Relaxed structures: Pt5Sn

Films of Pt5Sn with (100) faces were cut to different thicknesses. Each has the bulk's composition, and bare surfaces. Indices refer to the conventional cell of the ordered crystal (C2/m). On the cubic axes of the simpler crystal in which Sn and Pt aren't told apart, (100) is of the type {110}. The in-plane lattice was held at the bulk's, and all atoms relaxed.

Pt5Sn (C2/m), relaxed in r2SCAN:
{"group": "C2/m", "cell": {"a": 8.75, "b": 4.06, "c": 5.633, "beta": 106.73}, "sites": [["Pt", "2a", 0, 0, 0], ["Pt", "4i", 0.1658, 0.5, 0.8336], ["Pt", "4i", 0.1674, 0.5, 0.3292], ["Sn", "2c", 0, 0, 0.5]]}

Pt5Sn (C2/m), relaxed in PBEsol:
{"group": "C2/m", "cell": {"a": 8.721, "b": 4.031, "c": 5.61, "beta": 106.87}, "sites": [["Pt", "2a", 0, 0, 0], ["Pt", "4i", 0.1668, 0.5, 0.8343], ["Pt", "4i", 0.1668, 0.5, 0.3289], ["Sn", "2c", 0, 0, 0.5]]}

The (100) surface of Pt5Sn (C2/m), 4.2 Å film, relaxed in r2SCAN:
6
Lattice="5.6338 0 0 0 4.0601 0 0 0 15.7844" pbc="T T F"
Pt 2.668 0 6.584
Pt 5.507 0 6.584
Pt 1.27 2.03 7.892
Sn 4.087 2.03 7.892
Pt 2.668 0 9.2
Pt 5.507 0 9.2

The (100) surface of Pt5Sn (C2/m), 4.2 Å film, relaxed in PBEsol:
6
Lattice="5.6102 0 0 0 4.0312 0 0 0 15.7844" pbc="T T F"
Pt 2.65 0 6.585
Pt 5.49 0 6.585
Pt 1.265 2.016 7.892
Sn 4.07 2.016 7.892
Pt 2.65 0 9.199
Pt 5.49 0 9.199

The (100) surface of Pt5Sn (C2/m), 8.3 Å film, relaxed in r2SCAN:
12
Lattice="5.6338 0 0 0 4.0601 0 0 0 19.9574" pbc="T T F"
Pt 2.493 0 6.571
Pt 5.416 0 6.754
Sn 3.923 2.03 7.586
Pt 1.123 2.03 8.008
Pt 2.581 0 9.217
Pt 5.49 0 9.584
Pt 3.955 2.03 10.373
Pt 1.23 2.03 10.74
Pt 2.688 0 11.949
Sn 5.521 0 12.372
Pt 4.028 2.03 13.203
Pt 1.317 2.03 13.387

The (100) surface of Pt5Sn (C2/m), 8.3 Å film, relaxed in PBEsol:
12
Lattice="5.6102 0 0 0 4.0312 0 0 0 19.9574" pbc="T T F"
Pt 2.476 0 6.588
Pt 5.39 0 6.745
Sn 3.913 2.016 7.629
Pt 1.122 2.016 8
Pt 2.577 0 9.237
Pt 5.455 0 9.529
Pt 3.949 2.016 10.429
Pt 1.218 2.016 10.721
Pt 2.672 0 11.957
Sn 5.492 0 12.329
Pt 4.015 2.016 13.212
Pt 1.318 2.016 13.37

The (100) surface of Pt5Sn (C2/m), 12.5 Å film, relaxed in r2SCAN:
18
Lattice="5.6338 0 0 0 4.0601 0 0 0 24.1303" pbc="T T F"
Pt 2.537 0 6.633
Pt 5.437 0 6.665
Sn 3.98 2.03 7.636
Pt 1.161 2.03 7.977
Pt 2.53 0 9.319
Pt 5.432 0 9.39
Pt 3.913 2.03 10.448
Pt 1.132 2.03 10.822
Pt 2.54 0 12.065
Sn 5.357 0 12.065
Pt 3.948 2.03 13.308
Pt 1.167 2.03 13.682
Pt 5.282 0 14.74
Pt 2.551 0 14.811
Pt 3.92 2.03 16.154
Sn 1.101 2.03 16.494
Pt 2.543 0 17.497
Pt 5.278 0 17.465

The (100) surface of Pt5Sn (C2/m), 12.5 Å film, relaxed in PBEsol:
18
Lattice="5.6102 0 0 0 4.0312 0 0 0 24.1303" pbc="T T F"
Pt 2.522 0 6.646
Pt 5.418 0 6.675
Sn 3.963 2.016 7.673
Pt 1.156 2.016 7.983
Pt 2.53 0 9.325
Pt 5.4 0 9.388
Pt 3.899 2.016 10.506
Pt 1.135 2.016 10.79
Pt 2.53 0 12.065
Sn 5.335 0 12.065
Pt 3.925 2.016 13.34
Pt 1.16 2.016 13.624
Pt 5.27 0 14.742
Pt 2.529 0 14.805
Pt 3.904 2.016 16.147
Sn 1.097 2.016 16.457
Pt 2.538 0 17.484
Pt 5.252 0 17.455

The (100) surface of Pt5Sn (C2/m), 16.7 Å film, relaxed in r2SCAN:
24
Lattice="5.6338 0 0 0 4.0601 0 0 0 28.3033" pbc="T T F"
Pt 2.501 0 6.611
Pt 5.393 0 6.651
Sn 3.952 2.03 7.659
Pt 1.129 2.03 7.938
Pt 2.572 0 9.282
Pt 5.428 0 9.382
Pt 3.93 2.03 10.551
Pt 1.153 2.03 10.735
Pt 2.549 0 12.042
Sn 5.341 0 12.079
Pt 3.891 2.03 13.413
Pt 1.124 2.03 13.492
Pt 5.227 0 14.811
Pt 2.46 0 14.89
Sn 1.009 2.03 16.224
Pt 3.802 2.03 16.261
Pt 5.198 0 17.569
Pt 2.42 0 17.753
Pt 0.922 2.03 18.921
Pt 3.779 2.03 19.022
Pt 5.222 0 20.365
Sn 2.399 0 20.644
Pt 0.957 2.03 21.653
Pt 3.85 2.03 21.692

The (100) surface of Pt5Sn (C2/m), 16.7 Å film, relaxed in PBEsol:
24
Lattice="5.6102 0 0 0 4.0312 0 0 0 28.3033" pbc="T T F"
Pt 2.484 0 6.64
Pt 5.38 0 6.672
Sn 3.934 2.016 7.689
Pt 1.125 2.016 7.963
Pt 2.552 0 9.31
Pt 5.391 0 9.389
Pt 3.905 2.016 10.58
Pt 1.142 2.016 10.735
Pt 2.529 0 12.058
Sn 5.313 0 12.085
Pt 3.872 2.016 13.427
Pt 1.115 2.016 13.487
Pt 5.209 0 14.817
Pt 2.453 0 14.876
Sn 1.011 2.016 16.218
Pt 3.795 2.016 16.246
Pt 5.182 0 17.569
Pt 2.419 0 17.723
Pt 0.934 2.016 18.914
Pt 3.772 2.016 18.993
Pt 5.2 0 20.34
Sn 2.39 0 20.615
Pt 0.945 2.016 21.631
Pt 3.84 2.016 21.663
